Relaxed structures: MgIn2GeO6

Hydrostatic pressure was applied to MgIn2GeO6. The atoms and the lattice relaxed at each pressure.

MgIn2GeO6 (P-6m2), at 2 GPa, relaxed in LDA (VASP):
{"group": "P-6m2", "cell": {"a": 3.395, "c": 11.404}, "sites": [["Ge", "1c", "1/3", "2/3", 0], ["In", "2g", 0, 0, 0.267], ["Mg", "1f", "2/3", "1/3", 0.5], ["O", "1a", 0, 0, 0], ["O", "1b", 0, 0, 0.5], ["O", "2h", "1/3", "2/3", 0.1546], ["O", "2i", "2/3", "1/3", 0.3226]]}

MgIn2GeO6 (P-6m2), at 4 GPa, relaxed in LDA (VASP):
{"group": "P-6m2", "cell": {"a": 3.384, "c": 11.348}, "sites": [["Ge", "1c", "1/3", "2/3", 0], ["In", "2g", 0, 0, 0.2673], ["Mg", "1f", "2/3", "1/3", 0.5], ["O", "1a", 0, 0, 0], ["O", "1b", 0, 0, 0.5], ["O", "2h", "1/3", "2/3", 0.155], ["O", "2i", "2/3", "1/3", 0.3229]]}

MgIn2GeO6 (P-6m2), at 6 GPa, relaxed in LDA (VASP):
{"group": "P-6m2", "cell": {"a": 3.375, "c": 11.297}, "sites": [["Ge", "1c", "1/3", "2/3", 0], ["In", "2g", 0, 0, 0.2676], ["Mg", "1f", "2/3", "1/3", 0.5], ["O", "1a", 0, 0, 0], ["O", "1b", 0, 0, 0.5], ["O", "2h", "1/3", "2/3", 0.1553], ["O", "2i", "2/3", "1/3", 0.3232]]}

MgIn2GeO6 (P-6m2), at 8 GPa, relaxed in LDA (VASP):
{"group": "P-6m2", "cell": {"a": 3.365, "c": 11.249}, "sites": [["Ge", "1c", "1/3", "2/3", 0], ["In", "2g", 0, 0, 0.2679], ["Mg", "1f", "2/3", "1/3", 0.5], ["O", "1a", 0, 0, 0], ["O", "1b", 0, 0, 0.5], ["O", "2h", "1/3", "2/3", 0.1557], ["O", "2i", "2/3", "1/3", 0.3234]]}
